Relaxed structures from a DFT study of Sn on Y's site in Y2O3 (Ia-3)

They can include metastable forms and reference structures, such as a clean host or a free molecule. Learned potentials proposed many of the starting structures, and made any amorphous part.

A periodic cell (O48SnY31, charge -2, atomic moments summing to 0.6 μB), relaxed in r2SCAN:
80
Lattice="0 0 -10.6087 0 10.6087 0 10.6087 0 0" pbc="T T T"
Y 5.218 5.373 -10.527
Y 2.757 8.187 -10.517
O 3.8 1.353 -9.59
O 6.768 3.921 -9.578
O 1.389 6.65 -9.629
O 9.058 9.16 -9.476
O 1.058 3.793 -9.256
O 6.436 6.786 -9.228
O 4.349 9.199 -9.232
O 6.663 1.018 -9.146
O 9.395 1.647 -9.14
O 3.924 4.153 -9.104
O 9.228 6.281 -9.13
O 1.459 9.416 -9.033
Y 5.315 2.614 -8.323
Y 10.589 7.918 -8.309
Y 2.376 5.365 -8.051
Y 8.293 0.007 -7.979
Y 7.622 5.262 -7.978
Y 3.018 10.583 -7.976
Y 5.232 7.855 -7.685
Y 0.01 2.653 -7.63
O 1.385 1.026 -6.833
O 9.241 4.249 -6.791
O 6.678 9.537 -6.826
O 4.275 1.461 -6.699
O 6.365 3.763 -6.682
O 3.93 6.26 -6.698
O 1.055 6.779 -6.706
O 9.571 9.096 -6.677
O 1.525 3.926 -6.364
O 6.797 6.642 -6.362
O 3.814 9.185 -6.362
O 9.133 1.358 -6.311
Y 2.657 2.287 -5.34
Y 7.979 2.973 -5.297
Y 0.026 5.284 -5.332
Y 5.326 5.266 -5.297
Y 2.663 7.572 -5.317
Y 7.957 8.278 -5.341
Y 0.013 10.58 -5.325
Y 5.316 10.566 -5.344
O 6.785 1.356 -4.295
O 3.82 3.889 -4.272
O 9.123 6.664 -4.286
O 1.497 9.195 -4.296
O 1.053 1.468 -3.985
O 6.357 9.086 -3.958
O 9.59 3.812 -3.945
O 4.288 6.774 -3.941
O 3.939 1.002 -3.848
O 6.698 4.222 -3.798
O 1.387 6.323 -3.835
O 9.241 9.536 -3.82
Y 5.29 2.626 -3.006
Y 0.021 7.936 -3.001
Y 3.007 5.281 -2.672
Y 8.304 5.296 -2.659
Y 2.351 10.546 -2.67
Y 7.622 10.607 -2.679
Y 0.035 2.628 -2.349
Y 5.326 7.934 -2.328
O 9.162 1.174 -1.651
O 1.383 4.274 -1.512
O 6.68 6.333 -1.491
O 3.973 9.533 -1.504
O 6.32 1.477 -1.416
O 4.266 3.816 -1.384
O 9.563 6.789 -1.402
O 1.165 8.997 -1.403
O 1.645 1.42 -1.219
O 9.108 3.935 -1.07
O 3.815 6.665 -1.146
O 6.831 9.22 -1.073
Y 5.318 -0.001 -0.032
Y 7.954 2.315 -0.04
Y 2.663 2.972 -0.03
Y 10.597 5.269 -0.021
Y 7.972 7.598 -0.008
Sn 0.098 10.529 -0.005

A periodic cell (O48SnY31, charge +1), relaxed in HSE06:
80
Lattice="0 0 -10.6087 0 10.6087 0 10.6087 0 0" pbc="T T T"
Y 7.96 2.281 -10.595
Y 2.65 2.998 -10.574
O 9.216 9.296 -9.706
O 3.841 1.389 -9.567
O 6.812 3.919 -9.57
O 1.488 6.721 -9.567
O 9.705 1.391 -9.298
O 1.043 3.841 -9.223
O 6.356 6.809 -9.243
O 4.211 9.124 -9.234
O 1.311 9.705 -9.22
O 6.719 1.044 -9.122
O 3.925 4.26 -9.115
O 9.229 6.396 -9.126
Y 5.318 2.66 -8.298
Y 0.012 7.959 -8.33
Y 2.997 0.037 -7.959
Y 2.31 5.318 -7.95
Y 7.615 5.317 -7.959
Y 8.323 10.596 -7.963
Y 0.036 2.654 -7.613
Y 5.291 7.957 -7.62
O 1.387 1.045 -6.769
O 9.239 4.253 -6.811
O 3.92 6.358 -6.79
O 6.689 9.567 -6.817
O 4.259 1.496 -6.685
O 6.356 3.823 -6.691
O 1.04 6.813 -6.693
O 9.564 9.12 -6.725
O 9.124 1.376 -6.399
O 6.785 6.689 -6.361
O 3.799 9.24 -6.358
O 1.496 3.925 -6.35
Y 5.304 0.001 -5.308
Y 2.66 2.312 -5.29
Y 7.954 2.991 -5.322
Y 0 5.303 -5.305
Y 5.303 5.304 -5.307
Y 2.651 7.614 -5.295
Y 7.947 8.298 -5.322
Y 0 10.608 -5.306
O 6.81 1.367 -4.253
O 3.822 3.921 -4.253
O 9.111 6.683 -4.266
O 1.484 9.229 -4.215
O 1.042 1.489 -3.889
O 9.563 3.793 -3.922
O 4.249 6.785 -3.922
O 6.346 9.113 -3.928
O 3.918 1.04 -3.797
O 6.688 4.25 -3.824
O 1.366 6.358 -3.801
O 9.219 9.565 -3.846
Y 5.315 2.651 -2.996
Y 10.566 7.957 -2.999
Y 2.28 0.013 -2.652
Y 2.988 5.289 -2.656
Y 8.298 5.292 -2.664
Y 7.612 10.567 -2.653
Y 10.595 2.65 -2.287
Y 5.29 7.947 -2.314
O 1.376 4.213 -1.486
O 6.682 6.346 -1.498
O 3.885 9.565 -1.492
O 9.295 0.906 -1.395
O 6.396 1.485 -1.381
O 4.252 3.8 -1.371
O 9.564 6.766 -1.39
O 0.905 9.216 -1.316
O 9.117 3.886 -1.046
O 3.792 6.689 -1.047
O 6.764 9.22 -1.046
O 1.39 1.312 -0.907
Y 5.302 5.306 -0.001
Y 10.607 5.303 -0.001
Y 7.957 7.613 -0.041
Y 2.648 8.325 -0.015
Y 5.304 10.608 -0.001
Sn 10.606 10.607 -0.004

A periodic cell (O48SnY31, net moment 1 μB), relaxed in HSE06:
80
Lattice="0 0 -10.6087 0 10.6087 0 10.6087 0 0" pbc="T T T"
Y 2.652 2.999 -10.602
O 3.818 1.383 -9.564
O 6.795 3.924 -9.569
O 1.49 6.688 -9.568
O 9.116 9.233 -9.574
O 9.57 1.492 -9.236
O 1.046 3.819 -9.228
O 6.348 6.795 -9.234
O 4.255 9.119 -9.231
O 6.687 1.043 -9.12
O 3.925 4.261 -9.117
O 9.227 6.352 -9.122
O 1.374 9.571 -9.119
Y 5.307 2.652 -8.306
Y 10.607 7.957 -8.308
Y 2.998 0.009 -7.958
Y 8.305 0 -7.96
Y 2.304 5.308 -7.959
Y 7.611 5.304 -7.961
Y 0.007 2.653 -7.612
Y 5.303 7.958 -7.614
O 1.382 1.047 -6.792
O 9.23 4.259 -6.798
O 3.923 6.351 -6.797
O 6.684 9.566 -6.799
O 4.259 1.494 -6.684
O 6.35 3.814 -6.687
O 1.041 6.796 -6.687
O 9.564 9.118 -6.691
O 9.119 1.38 -6.355
O 1.493 3.926 -6.35
O 6.794 6.684 -6.353
O 3.812 9.231 -6.352
Y -0.001 0 -5.307
Y 5.303 0 -5.307
Y 2.651 2.305 -5.303
Y 7.957 2.996 -5.308
Y 5.303 5.304 -5.307
Y 10.608 5.304 -5.307
Y 2.649 7.612 -5.307
Y 7.955 8.303 -5.311
O 6.794 1.377 -4.262
O 3.813 3.924 -4.261
O 9.113 6.682 -4.263
O 1.488 9.228 -4.259
O 1.042 1.491 -3.923
O 9.565 3.812 -3.927
O 4.257 6.794 -3.926
O 6.347 9.114 -3.929
O 3.923 1.042 -3.815
O 6.684 4.258 -3.817
O 1.376 6.349 -3.816
O 9.224 9.562 -3.822
Y 5.304 2.65 -2.999
Y 10.599 7.955 -3.002
Y 2.302 0 -2.655
Y 2.995 5.303 -2.654
Y 8.302 5.3 -2.655
Y 7.608 10.6 -2.656
Y 10.608 2.651 -2.305
Y 5.3 7.956 -2.308
O 9.233 1.037 -1.494
O 1.379 4.256 -1.491
O 6.681 6.348 -1.497
O 3.919 9.565 -1.493
O 6.351 1.488 -1.383
O 4.258 3.813 -1.379
O 9.561 6.789 -1.386
O 1.036 9.117 -1.378
O 1.49 1.375 -1.04
O 9.117 3.92 -1.046
O 3.811 6.684 -1.045
O 6.788 9.225 -1.049
Y 5.303 0 -0.002
Sn 10.607 0 -0.003
Y 7.956 2.303 -0.002
Y 5.304 5.304 -0.002
Y 10.607 5.304 -0.002
Y 7.955 7.609 -0.011
Y 2.65 8.305 -0.003

A periodic cell (O48SnY31, charge -1), relaxed in HSE06:
80
Lattice="0 0 -10.6087 0 10.6087 0 10.6087 0 0" pbc="T T T"
Sn 0.015 0.021 -10.592
Y 5.308 0.007 -10.605
Y 0.003 5.308 -10.602
Y 5.31 5.312 -10.602
Y 7.963 7.615 -10.588
Y 2.661 8.29 -10.582
O 3.801 1.383 -9.557
O 6.782 3.933 -9.561
O 1.498 6.653 -9.564
O 9.03 9.179 -9.444
O 1.051 3.801 -9.226
O 6.352 6.788 -9.216
O 4.308 9.126 -9.219
O 6.654 1.046 -9.111
O 9.425 1.617 -9.146
O 3.932 4.267 -9.112
O 9.227 6.317 -9.113
O 1.465 9.422 -8.988
Y 5.301 2.651 -8.3
Y 10.596 7.954 -8.276
Y 2.308 5.301 -7.958
Y 7.614 5.296 -7.953
Y 8.289 0.027 -7.946
Y 3.007 10.599 -7.949
Y 10.599 2.66 -7.602
Y 5.325 7.966 -7.602
O 1.383 1.052 -6.807
O 9.229 4.271 -6.773
O 3.935 6.351 -6.798
O 6.688 9.574 -6.774
O 4.267 1.498 -6.676
O 6.35 3.812 -6.674
O 1.047 6.782 -6.676
O 9.569 9.12 -6.65
O 9.125 1.39 -6.302
O 1.497 3.932 -6.342
O 6.807 6.685 -6.34
O 3.836 9.23 -6.338
Y 0.006 0.003 -5.301
Y 5.312 0.007 -5.299
Y 2.65 2.308 -5.307
Y 7.966 3.006 -5.285
Y 0.007 5.309 -5.297
Y 5.31 5.31 -5.299
Y 2.655 7.614 -5.314
Y 7.968 8.312 -5.291
O 6.788 1.393 -4.256
O 3.812 3.935 -4.259
O 9.124 6.688 -4.257
O 1.496 9.227 -4.292
O 1.045 1.498 -3.955
O 9.573 3.834 -3.921
O 4.269 6.808 -3.924
O 6.352 9.125 -3.921
O 3.933 1.048 -3.826
O 6.685 4.269 -3.802
O 1.392 6.352 -3.821
O 9.236 9.567 -3.793
Y 5.295 2.656 -2.995
Y 0.02 7.963 -2.994
Y 2.332 10.596 -2.655
Y 7.615 0.02 -2.646
Y 3.006 5.325 -2.643
Y 8.312 5.318 -2.641
Y 0.027 2.663 -2.32
Y 5.318 7.969 -2.297
O 9.18 1.163 -1.576
O 1.389 4.308 -1.483
O 6.688 6.353 -1.484
O 3.959 9.57 -1.488
O 6.318 1.497 -1.381
O 4.271 3.836 -1.379
O 9.566 6.816 -1.373
O 1.165 9.03 -1.431
O 1.617 1.464 -1.184
O 9.12 3.958 -1.039
O 3.834 6.689 -1.036
O 6.816 9.236 -1.042
Y 7.954 2.333 -0.012
Y 2.659 3.007 -0.01

A periodic cell (O48SnY31, charge -2, net moment 1 μB), relaxed in HSE06:
80
Lattice="0 0 -10.6087 0 10.6087 0 10.6087 0 0" pbc="T T T"
Y 5.295 0.008 -10.606
Y 0.004 5.297 -10.602
Y 5.308 5.314 -10.605
Y 2.668 8.281 -10.559
O 3.787 1.381 -9.554
O 6.767 3.938 -9.566
O 1.502 6.624 -9.566
O 8.952 9.13 -9.335
O 1.056 3.788 -9.229
O 6.348 6.787 -9.226
O 4.318 9.127 -9.215
O 6.623 1.044 -9.108
O 9.334 1.668 -9.12
O 3.93 4.265 -9.117
O 9.228 6.304 -9.127
O 1.488 9.336 -8.945
Y 5.288 2.645 -8.306
Y 10.594 7.947 -8.258
Y 2.304 5.289 -7.965
Y 7.61 5.297 -7.969
Y 2.979 10.582 -7.965
Y 8.281 0.052 -7.943
Y 10.581 2.646 -7.631
Y 5.327 7.966 -7.607
O 1.38 1.057 -6.823
O 9.223 4.277 -6.776
O 3.933 6.345 -6.801
O 6.683 9.574 -6.768
O 4.264 1.494 -6.681
O 6.344 3.81 -6.677
O 1.045 6.768 -6.672
O 9.575 9.119 -6.639
O 9.126 1.396 -6.291
O 1.493 3.93 -6.346
O 6.804 6.681 -6.348
O 3.833 9.224 -6.335
Y 0.007 0.005 -5.314
Y 5.314 0.006 -5.303
Y 2.645 2.305 -5.322
Y 7.965 3.005 -5.283
Y 0.005 5.308 -5.296
Y 5.307 5.308 -5.303
Y 2.642 7.61 -5.314
Y 7.969 8.319 -5.301
O 6.786 1.385 -4.262
O 3.809 3.933 -4.266
O 9.114 6.693 -4.259
O 1.483 9.228 -4.307
O 1.044 1.503 -3.987
O 9.573 3.844 -3.927
O 4.262 6.804 -3.929
O 6.351 9.115 -3.918
O 9.222 9.587 -3.856
O 3.937 1.045 -3.844
O 6.681 4.263 -3.806
O 1.384 6.349 -3.824
Y 5.296 2.642 -3
Y 10.587 7.992 -2.972
Y 2.351 10.595 -2.664
Y 3.003 5.327 -2.645
Y 8.318 5.31 -2.641
Y 7.638 10.588 -2.619
Y 0.051 2.669 -2.33
Y 5.309 7.969 -2.292
O 9.129 1.276 -1.659
O 1.395 4.319 -1.484
O 6.692 6.352 -1.496
O 1.274 8.953 -1.48
O 3.971 9.576 -1.492
O 6.302 1.483 -1.383
O 4.276 3.834 -1.387
O 9.586 6.755 -1.388
O 1.667 1.49 -1.276
O 9.118 3.972 -1.035
O 3.842 6.684 -1.037
O 6.754 9.223 -1.024
Sn 10.335 10.334 -0.276
Y 7.947 2.352 -0.016
Y 2.645 2.98 -0.029
Y 7.991 7.639 -0.022

A periodic cell (O48SnY31, charge -3), relaxed in HSE06:
80
Lattice="0 0 -10.6087 0 10.6087 0 10.6087 0 0" pbc="T T T"
Y 5.277 0.011 -10.607
Y 0.004 5.279 -10.599
Y 5.32 5.333 -10.602
Y 2.654 8.292 -10.538
O 6.761 3.94 -9.574
O 1.503 6.608 -9.571
O 3.784 1.392 -9.538
O 8.917 9.116 -9.309
O 1.072 3.786 -9.217
O 6.341 6.785 -9.219
O 4.33 9.132 -9.209
O 6.606 1.036 -9.108
O 3.942 4.28 -9.108
O 9.228 6.295 -9.141
O 9.244 1.793 -9.047
O 1.558 9.251 -8.829
Y 5.292 2.647 -8.305
Y 10.586 7.945 -8.257
Y 8.293 0.075 -7.956
Y 2.307 5.294 -7.961
Y 7.614 5.303 -7.981
Y 2.987 10.579 -7.95
Y 10.579 2.662 -7.621
Y 5.336 7.97 -7.61
O 1.392 1.071 -6.825
O 9.225 4.297 -6.76
O 3.932 6.349 -6.796
O 6.692 9.585 -6.773
O 4.279 1.501 -6.668
O 6.349 3.812 -6.679
O 1.038 6.763 -6.669
O 9.578 9.12 -6.655
O 6.803 6.68 -6.35
O 9.133 1.402 -6.276
O 1.502 3.944 -6.331
O 3.848 9.225 -6.315
Y 0.01 0.004 -5.332
Y 5.334 0.007 -5.291
Y 2.648 2.307 -5.319
Y 7.971 3 -5.272
Y 0.007 5.322 -5.276
Y 5.31 5.309 -5.302
Y 2.628 7.614 -5.306
Y 7.972 8.327 -5.319
O 6.782 1.391 -4.271
O 3.814 3.932 -4.261
O 9.099 6.699 -4.254
O 1.469 9.229 -4.314
O 1.038 1.503 -4.005
O 3.94 1.037 -3.851
O 9.586 3.842 -3.918
O 4.26 6.802 -3.931
O 6.354 9.098 -3.914
O 9.206 9.605 -3.929
O 6.679 4.261 -3.807
O 1.39 6.342 -3.825
Y 5.303 2.628 -2.996
Y 10.523 8.035 -2.936
Y 2.353 10.587 -2.665
Y 2.999 5.337 -2.639
Y 8.325 5.292 -2.638
Y 7.673 10.525 -2.578
Y 0.074 2.654 -2.32
Y 5.291 7.971 -2.286
O 9.112 1.306 -1.702
O 1.401 4.333 -1.476
O 6.696 6.356 -1.511
O 1.297 8.922 -1.49
O 3.954 9.577 -1.491
O 6.292 1.469 -1.381
O 1.786 1.562 -1.362
O 4.295 3.85 -1.385
O 9.606 6.682 -1.404
O 9.121 3.957 -1.032
O 3.839 6.691 -1.026
O 6.68 9.206 -1.005
Sn 10.18 10.181 -0.431
Y 8.034 7.675 -0.088
Y 7.945 2.354 -0.027
Y 2.662 2.989 -0.03

A periodic cell (O48SnY31, charge +1), relaxed in DD-RSH-CAM:
80
Lattice="0 0 -10.6087 0 10.6087 0 10.6087 0 0" pbc="T T T"
Y 7.962 2.273 -10.6
Y 2.651 3 -10.575
O 9.232 9.298 -9.716
O 3.848 1.392 -9.562
O 6.808 3.913 -9.568
O 1.481 6.729 -9.566
O 9.71 1.376 -9.301
O 1.047 3.849 -9.218
O 6.355 6.801 -9.239
O 4.207 9.131 -9.231
O 1.309 9.712 -9.235
O 6.728 1.044 -9.129
O 3.92 4.257 -9.122
O 9.228 6.4 -9.134
Y 5.321 2.661 -8.306
Y 0.011 7.963 -8.338
Y 2.999 0.036 -7.959
Y 2.305 5.322 -7.95
Y 7.611 5.318 -7.961
Y 8.336 10.595 -7.966
Y 0.035 2.651 -7.61
Y 5.29 7.958 -7.613
O 1.391 1.048 -6.762
O 9.236 4.251 -6.805
O 3.915 6.361 -6.782
O 6.694 9.566 -6.81
O 4.257 1.489 -6.691
O 6.36 3.828 -6.695
O 1.042 6.808 -6.698
O 9.563 9.126 -6.731
O 9.129 1.38 -6.403
O 1.488 3.921 -6.354
O 6.778 6.692 -6.363
O 3.805 9.237 -6.36
Y 10.607 0 -5.307
Y 2.66 2.306 -5.29
Y 7.958 2.998 -5.318
Y 5.303 5.304 -5.307
Y 10.606 5.305 -5.308
Y 2.649 7.612 -5.294
Y 7.947 8.302 -5.326
Y 5.302 10.607 -5.306
O 6.8 1.372 -4.255
O 9.117 6.687 -4.258
O 3.827 3.916 -4.25
O 1.476 9.229 -4.211
O 1.044 1.482 -3.882
O 9.566 3.801 -3.915
O 4.246 6.779 -3.92
O 6.351 9.118 -3.923
O 9.214 9.559 -3.851
O 3.912 1.043 -3.803
O 6.69 4.248 -3.832
O 1.371 6.355 -3.81
Y 5.317 2.65 -2.999
Y 10.573 7.956 -3.004
Y 2.996 5.292 -2.652
Y 8.3 5.285 -2.663
Y 7.606 10.574 -2.655
Y 2.272 0.011 -2.648
Y 10.594 2.645 -2.275
Y 5.284 7.947 -2.31
O 1.379 4.207 -1.48
O 6.686 6.352 -1.493
O 3.879 9.564 -1.484
O 9.297 0.895 -1.378
O 6.399 1.477 -1.382
O 4.25 3.806 -1.374
O 9.558 6.76 -1.396
O 0.894 9.233 -1.313
O 6.759 9.215 -1.052
O 9.126 3.88 -1.046
O 3.8 6.695 -1.044
O 1.375 1.31 -0.9
Sn -0.001 0 -0.002
Y 5.303 0 -0.002
Y -0.001 5.305 -0.003
Y 5.304 5.303 -0.003
Y 7.955 7.606 -0.038
Y 2.644 8.336 -0.015

A periodic cell (O48SnY31, net moment 1 μB), relaxed in DD-RSH-CAM:
80
Lattice="0 0 -10.6087 0 10.6087 0 10.6087 0 0" pbc="T T T"
Y 2.649 3 -10.602
O 3.828 1.387 -9.562
O 6.789 3.919 -9.568
O 1.48 6.692 -9.564
O 9.129 9.235 -9.574
O 9.57 1.479 -9.238
O 1.048 3.829 -9.224
O 6.351 6.789 -9.231
O 4.252 9.129 -9.227
O 6.691 1.046 -9.129
O 3.92 4.258 -9.127
O 9.223 6.356 -9.132
O 1.373 9.572 -9.132
Y 5.307 2.655 -8.309
Y 10.607 7.96 -8.316
Y 2.999 0.009 -7.961
Y 8.312 0.001 -7.963
Y 2.301 5.308 -7.956
Y 7.606 5.304 -7.962
Y 0.009 2.65 -7.611
Y 5.302 7.959 -7.61
O 1.386 1.049 -6.782
O 9.227 4.256 -6.792
O 3.92 6.354 -6.788
O 6.689 9.566 -6.792
O 4.257 1.484 -6.69
O 6.354 3.822 -6.691
O 1.042 6.79 -6.692
O 9.56 9.126 -6.695
O 9.128 1.384 -6.359
O 1.483 3.921 -6.353
O 6.784 6.688 -6.357
O 3.818 9.228 -6.355
Y 5.303 0 -5.307
Y 10.607 0 -5.307
Y 2.654 2.302 -5.303
Y 7.958 3.002 -5.307
Y 5.303 5.304 -5.306
Y 10.608 5.304 -5.307
Y 2.648 7.607 -5.306
Y 7.952 8.306 -5.31
O 6.788 1.38 -4.259
O 3.821 3.92 -4.256
O 9.123 6.688 -4.261
O 1.478 9.225 -4.255
O 1.046 1.481 -3.919
O 9.565 3.819 -3.921
O 4.253 6.786 -3.923
O 6.349 9.124 -3.923
O 3.917 1.042 -3.821
O 6.687 4.254 -3.825
O 1.379 6.352 -3.822
O 9.22 9.559 -3.832
Y 5.304 2.649 -3.005
Y 10.598 7.958 -3.002
Y 3.001 5.304 -2.651
Y 8.305 5.3 -2.657
Y 2.295 10.607 -2.65
Y 7.607 10.599 -2.653
Y 0 2.648 -2.299
Y 5.299 7.953 -2.305
O 9.234 1.036 -1.481
O 1.383 4.252 -1.482
O 6.687 6.35 -1.486
O 3.915 9.562 -1.484
O 6.354 1.479 -1.387
O 4.255 3.819 -1.383
O 9.558 6.779 -1.389
O 1.036 9.13 -1.376
O 6.778 9.221 -1.052
O 1.478 1.374 -1.04
O 9.126 3.916 -1.049
O 3.818 6.69 -1.045
Y 5.303 0 -0.002
Sn 10.608 0 -0.003
Y 7.959 2.295 -0.004
Y -0.001 5.304 -0.003
Y 5.303 5.304 -0.003
Y 7.957 7.609 -0.012
Y 2.647 8.313 -0.002

A periodic cell (O48SnY31, charge -1), relaxed in DD-RSH-CAM:
80
Lattice="0 0 -10.6087 0 10.6087 0 10.6087 0 0" pbc="T T T"
Sn 0.014 0.02 -10.593
Y 5.306 0.007 -10.603
Y 0.006 5.306 -10.603
Y 5.31 5.313 -10.603
Y 7.963 7.616 -10.588
Y 2.658 8.292 -10.582
O 3.809 1.388 -9.554
O 6.774 3.931 -9.56
O 1.489 6.652 -9.561
O 9.035 9.172 -9.435
O 1.055 3.809 -9.222
O 6.353 6.782 -9.214
O 4.307 9.131 -9.217
O 6.653 1.049 -9.119
O 9.414 1.614 -9.138
O 3.927 4.267 -9.12
O 9.224 6.319 -9.124
O 1.473 9.412 -8.991
Y 5.299 2.653 -8.307
Y 10.6 7.956 -8.281
Y 2.302 5.301 -7.957
Y 7.607 5.298 -7.955
Y 8.29 0.026 -7.949
Y 3.011 10.594 -7.949
Y 10.595 2.66 -7.598
Y 5.322 7.966 -7.597
O 1.387 1.055 -6.799
O 9.223 4.272 -6.766
O 3.929 6.353 -6.787
O 6.692 9.57 -6.764
O 4.267 1.488 -6.681
O 6.353 3.822 -6.679
O 1.049 6.774 -6.678
O 9.567 9.13 -6.652
O 9.13 1.392 -6.303
O 1.488 3.928 -6.342
O 6.798 6.69 -6.341
O 3.844 9.223 -6.336
Y 0.006 0.006 -5.303
Y 5.312 0.006 -5.298
Y 2.652 2.302 -5.309
Y 7.966 3.012 -5.286
Y 0.005 5.311 -5.297
Y 5.309 5.309 -5.3
Y 2.654 7.608 -5.311
Y 7.969 8.318 -5.291
O 6.782 1.395 -4.255
O 3.821 3.93 -4.256
O 9.132 6.694 -4.251
O 1.485 9.225 -4.29
O 1.048 1.489 -3.956
O 9.57 3.844 -3.917
O 4.268 6.798 -3.919
O 6.358 9.133 -3.915
O 3.931 1.049 -3.835
O 6.69 4.268 -3.811
O 1.395 6.353 -3.827
O 9.234 9.564 -3.803
Y 5.298 2.654 -3.001
Y 0.022 7.963 -2.993
Y 2.328 10.599 -2.653
Y 7.615 0.021 -2.645
Y 3.012 5.324 -2.642
Y 8.317 5.318 -2.639
Y 0.026 2.66 -2.318
Y 5.317 7.97 -2.291
O 9.174 1.172 -1.571
O 1.391 4.306 -1.479
O 6.693 6.358 -1.476
O 3.957 9.568 -1.478
O 6.32 1.486 -1.385
O 4.272 3.844 -1.386
O 9.563 6.805 -1.375
O 1.174 9.035 -1.438
O 1.614 1.472 -1.195
O 9.13 3.956 -1.042
O 3.844 6.692 -1.038
O 6.805 9.235 -1.045
Y 7.954 2.329 -0.009
Y 2.66 3.012 -0.014

A periodic cell (O48SnY31, charge -2, net moment 1 μB), relaxed in DD-RSH-CAM:
80
Lattice="0 0 -10.6087 0 10.6087 0 10.6087 0 0" pbc="T T T"
Y 0.002 5.297 -10.603
Y 5.305 5.315 -10.604
Y 2.666 8.281 -10.561
O 3.792 1.383 -9.554
O 6.757 3.938 -9.563
O 1.493 6.622 -9.565
O 8.963 9.129 -9.334
O 1.056 3.793 -9.227
O 6.348 6.778 -9.219
O 4.319 9.132 -9.214
O 6.621 1.045 -9.117
O 9.31 1.679 -9.104
O 3.924 4.26 -9.125
O 9.223 6.306 -9.131
O 1.505 9.312 -8.934
Y 5.286 2.643 -8.311
Y 10.598 7.947 -8.255
Y 2.3 5.287 -7.967
Y 7.606 5.296 -7.968
Y 2.982 10.578 -7.966
Y 8.281 0.05 -7.944
Y 10.577 2.645 -7.627
Y 5.324 7.965 -7.603
O 1.383 1.057 -6.818
O 9.219 4.275 -6.768
O 3.929 6.345 -6.793
O 6.685 9.569 -6.76
O 4.259 1.486 -6.686
O 6.345 3.817 -6.682
O 1.047 6.757 -6.673
O 9.571 9.125 -6.639
O 1.485 3.925 -6.35
O 9.131 1.396 -6.29
O 6.796 6.686 -6.35
O 3.842 9.22 -6.336
Y 0.007 0.002 -5.314
Y 5.314 0.007 -5.305
Y 2.643 2.3 -5.324
Y 7.964 3.008 -5.286
Y 0.006 5.306 -5.296
Y 5.307 5.308 -5.303
Y 2.643 7.607 -5.315
Y 7.97 8.322 -5.297
O 6.777 1.391 -4.262
O 3.816 3.929 -4.265
O 9.125 6.697 -4.255
O 1.479 9.224 -4.304
O 1.045 1.494 -3.989
O 3.937 1.048 -3.854
O 9.568 3.851 -3.925
O 4.26 6.797 -3.925
O 6.354 9.126 -3.914
O 9.221 9.582 -3.857
O 6.685 4.261 -3.813
O 1.391 6.349 -3.833
Y 5.295 2.643 -3.004
Y 10.595 7.989 -2.974
Y 2.354 10.599 -2.664
Y 3.007 5.325 -2.646
Y 8.321 5.314 -2.64
Y 7.636 10.596 -2.622
Y 0.048 2.667 -2.33
Y 5.313 7.97 -2.289
O 9.128 1.277 -1.649
O 1.395 4.321 -1.478
O 6.696 6.356 -1.485
O 1.275 8.963 -1.481
O 3.971 9.571 -1.486
O 6.305 1.479 -1.387
O 4.274 3.843 -1.391
O 9.581 6.754 -1.389
O 1.677 1.507 -1.3
O 9.124 3.972 -1.039
O 3.85 6.686 -1.042
O 6.753 9.222 -1.029
Sn 10.335 10.333 -0.276
Y 5.296 0.008 0
Y 7.946 2.355 -0.013
Y 2.644 2.983 -0.033
Y 7.988 7.638 -0.015

A periodic cell (O48SnY31, charge -3), relaxed in DD-RSH-CAM:
80
Lattice="0 0 -10.6087 0 10.6087 0 10.6087 0 0" pbc="T T T"
Y 5.314 5.334 -10.6
Y 10.606 5.28 -10.596
Y 2.657 8.286 -10.533
O 6.747 3.942 -9.575
O 1.489 6.605 -9.573
O 3.787 1.392 -9.541
O 8.924 9.117 -9.309
O 1.07 3.788 -9.218
O 6.337 6.777 -9.21
O 4.337 9.143 -9.21
O 6.604 1.036 -9.122
O 3.935 4.277 -9.114
O 9.221 6.3 -9.141
O 9.206 1.82 -9.015
O 1.591 9.21 -8.796
Y 5.289 2.646 -8.314
Y 10.591 7.943 -8.246
Y 8.285 0.077 -7.954
Y 2.296 5.289 -7.964
Y 7.607 5.298 -7.982
Y 2.995 10.576 -7.944
Y 10.575 2.668 -7.614
Y 5.33 7.97 -7.605
O 1.391 1.07 -6.824
O 3.926 6.347 -6.79
O 6.694 9.579 -6.763
O 4.276 1.497 -6.676
O 6.347 3.82 -6.685
O 9.219 4.298 -6.749
O 1.037 6.75 -6.668
O 9.571 9.129 -6.655
O 6.794 6.684 -6.354
O 9.143 1.4 -6.271
O 1.496 3.936 -6.333
O 3.859 9.22 -6.313
Y 5.332 0.012 -5.296
Y 2.646 2.296 -5.321
Y 7.969 3.006 -5.28
Y 0.011 5.316 -5.276
Y 5.307 5.308 -5.302
Y 2.629 7.607 -5.311
Y 7.971 8.327 -5.313
Y 0.015 10.607 -5.33
O 6.776 1.4 -4.273
O 3.819 3.926 -4.264
O 9.111 6.7 -4.253
O 1.469 9.221 -4.308
O 1.037 1.49 -4.006
O 3.941 1.037 -3.862
O 9.579 3.849 -3.916
O 4.257 6.795 -3.926
O 6.357 9.112 -3.912
O 9.208 9.597 -3.927
O 6.685 4.257 -3.815
O 1.4 6.339 -3.832
Y 5.298 2.629 -3.005
Y 10.535 8.024 -2.941
Y 2.363 10.592 -2.667
Y 3.006 5.33 -2.641
Y 8.328 5.298 -2.638
Y 7.669 10.537 -2.588
Y 0.077 2.659 -2.325
Y 5.298 7.972 -2.283
O 9.114 1.306 -1.694
O 1.4 4.34 -1.467
O 6.699 6.358 -1.499
O 1.297 8.927 -1.49
O 3.954 9.571 -1.482
O 6.298 1.47 -1.389
O 1.817 1.594 -1.403
O 4.297 3.86 -1.391
O 9.597 6.686 -1.401
O 9.128 3.956 -1.039
O 3.847 6.695 -1.032
O 6.684 9.208 -1.013
Sn 10.173 10.173 -0.438
Y 8.023 7.67 -0.073
Y 5.281 0.014 -0.004
Y 7.944 2.364 -0.02
Y 2.666 2.997 -0.035
